Relaxed structures: Bi2RuFeO6

In Bi2RuFeO6, one Bi atom in 6 (site 2 of 2) was replaced by Si or Ge. All runs used one cell of 30 atoms, in which the atoms and the lattice relaxed.

Si substituting for Bi (site 2 of 2) in Bi2RuFeO6 (R3), 1 in 6, spin-polarized, not the ground state, relaxed in PBE (doubtful):
30
Lattice="-2.7544 -4.7707 0 2.7544 -4.7707 0 0 0 14.1833" pbc="T T T"
Si 0 0 0.238
Fe 0 -3.18 0.694
O 1.321 -4.476 1.571
O -1.783 -3.677 1.571
O 0.462 -1.388 1.571
Bi 0 -6.361 2.161
Ru 0 0 3.004
O -0.466 -7.86 3.986
O 1.531 -6.015 3.986
O -1.066 -5.208 3.986
Bi 0 -3.18 4.63
Fe 0 -6.361 5.44
O 0.405 -4.702 6.412
O -1.52 -2.77 6.412
O 1.115 -2.069 6.412
Bi 0 0 7.121
Ru 0 -3.18 7.732
O -1.23 -4.392 8.782
O 1.664 -3.64 8.782
O -0.434 -1.51 8.782
Bi 0 -6.361 9.4
Fe 0 0 10.353
O 0.606 -7.805 11.161
O -1.554 -6.164 11.161
O 0.947 -5.114 11.161
Bi 0 -3.18 12.073
Ru 0 -6.361 12.545
O -0.774 -8.112 13.693
O 1.903 -6.155 13.693
O -1.129 -4.816 13.693

Ge substituting for Bi (site 2 of 2) in Bi2RuFeO6 (R3), 1 in 6, spin-polarized, not the ground state, relaxed in PBE (doubtful):
30
Lattice="-2.818 -4.8809 0 2.818 -4.8809 0 0 0 13.8722" pbc="T T T"
Ge 0 0 0.195
Fe 0 -3.254 0.732
O 1.286 -4.493 1.645
O -1.716 -3.749 1.645
O 0.429 -1.521 1.645
Bi 0 -6.508 2.234
Ru 0 0 2.965
O -0.474 -8.035 3.937
O 1.56 -6.155 3.937
O -1.086 -5.334 3.937
Bi 0 -3.254 4.523
Fe 0 -6.508 5.408
O 0.434 -4.804 6.305
O -1.559 -2.855 6.305
O 1.125 -2.103 6.305
Bi 0 0 6.942
Ru 0 -3.254 7.589
O -1.259 -4.504 8.596
O 1.712 -3.72 8.596
O -0.453 -1.539 8.596
Bi 0 -6.508 9.163
Fe 0 0 10.107
O 0.428 -8.028 10.926
O -1.53 -6.118 10.926
O 1.103 -5.378 10.926
Bi 0 -3.254 11.568
Ru 0 -6.508 12.274
O -0.422 -4.813 13.208
O 1.561 -2.84 13.208
O -1.139 -2.109 13.208
